Crystal record: Na2Sn2O3 (R-3m)

The starting structure is that of K2Sn2O3 (R-3m), with K replaced by Na.

How was it computed?
We optimised the atoms and lattice with plane-wave PBEsol in VASP, keeping the symmetry. We then ran the hybrid HSE06@PBE (GPAW) on the result. For comparison we relaxed it with the machine-learned potential MACE-MPA-0.

Computing times, on virtual CPUs of a shared server
Method | k-points | One run
PBEsol (VASP) | 5×5×5 | not given
r2SCAN+D3(BJ) (GPAW) | 5×5×5 | 3.9 min on 2 CPUs
HSE06@PBE (GPAW) | 3×3×3 | 94 s on 2 CPUs
MACE-MPA-0 | n/a | under 1 s on 1 CPU
One run is the wall time to compute the 7-atom cell from scratch, at fixed geometry with those k-points, plus any analysis of its bands, orbitals and charges, which differs between methods.

A machine-learned potential finds that this structure, once disturbed, distorts and gains at least 69 meV per atom.

Where are the atoms?
The crystal is trigonal (R-3m). Its primitive cell in JSON:
{"lattice_angstrom": [[2.9436, 1.6995, 4.1866], [-2.9436, 1.6995, 4.1866], [0.0, -3.399, 4.1866]], "species": ["O", "O", "O", "Na", "Na", "Sn", "Sn"], "fractional": [[0.0, 0.5, 0.0], [0.0, 0.0, 0.5], [0.5, 0.0, 0.0], [0.5, 0.5, 0.5], [0.0, 0.0, 0.0], [0.2551, 0.2551, 0.2551], [0.7449, 0.7449, 0.7449]]}

What does the calculation predict?
Property | Method and value
Band gap (eV) | PBEsol gives 1.37, HSE06@PBE gives 2.06
Formation energy (eV/atom) | PBEsol gives −1.402, MACE-MPA-0 gives −1.468
Volume per atom (Å³) | PBEsol gives 17.95, MACE-MPA-0 gives 19.33
Bulk modulus (GPa) | MACE-MPA-0 gives 29
Harmonic-mean electron mass (m_e) | PBEsol gives 0.276
Harmonic-mean hole mass (m_e) | PBEsol gives 0.20

In PBEsol the gap is direct; the valence edge is mainly Sn p, O p and Sn s; the conduction edge is mainly Sn p.

What is known of its stability?
At 0 K, PBEsol finds it unstable, with imaginary vibration at the zone centre (down to 142i cm⁻¹).